Hexagonal ZrCuAl from first principles

The starting structure is a calculated one from the Alexandria database (agm002134705).

Structure relaxed by r2SCAN in our DFT code. Also run on that structure: the hybrid HSE06 (our DFT code). Relaxed separately: PBEsol (our DFT code) and the machine-learned potential PET-OMat-S.

Computing times, on virtual CPUs of a shared AMD EPYC server
Method | k-points | One run
r2SCAN (our DFT code) | 5×5×8 | 47 s on 1 CPU
r2SCAN (VASP) | 5×5×8 | not given
PBEsol (our DFT code) | 5×5×8 | 35 s on 1 CPU
r2SCAN+D3(BJ)-ATM (our DFT code) | 5×5×8 | 31 s on 1 CPU
HSE06 (our DFT code) | 5×5×8 | 92 s on 4 CPUs
HSEsol (our DFT code) | 5×5×8 | 94 s on 4 CPUs
PET-OMat-S | n/a | under 1 s on 1 CPU
One run is the wall time to compute the 9-atom cell from scratch, at fixed geometry with those k-points, plus any analysis of its bands, orbitals and charges, which differs between methods.

HSE06 tends to make a metal's bands too wide and its moments too large, so a GGA is often nearer to measurement. The density of states is a broadened average over interpolated bands, and can be 20% or more from the value at the Fermi level itself.

The crystal is hexagonal (P-62m). Its primitive cell in POSCAR format:
ZrCuAl
1.0
6.5737 0 0
-3.2868 5.693 0
0 0 3.9672
Al Cu Zr
3 3 3
Direct
0.7541 0 0.5
0.2459 0.2459 0.5
0 0.7541 0.5
0 0 0
0.3333 0.6667 0.5
0.6667 0.3333 0.5
0.4167 0 0
0.5833 0.5833 0
0 0.4167 0

Property | r2SCAN | HSE06 | PBEsol | PET-OMat-S
Formation energy (eV/atom) | −0.482 | n/a | −0.448 | −0.420
Volume per atom (Å³) | 16.50 | n/a | 16.19 | 16.68
Bulk modulus (GPa) | n/a | n/a | 133 | 116
Density of states at E_F (states/eV per atom) | 0.37 | 0.27 | 0.44 | n/a
Shear modulus (GPa) | n/a | n/a | 74 | 58
Debye temperature from elasticity (K) | n/a | n/a | 452 | 405
Highest phonon at Γ (cm⁻¹) | n/a | n/a | 342 | 313

It has no band gap in r2SCAN, and the states at the Fermi level are mainly Zr d. It has none in HSE06 or HSEsol either. The force field EAM disagrees on the shear modulus, giving 33 GPa.

At 0 K, PBEsol finds no imaginary vibration at the zone centre.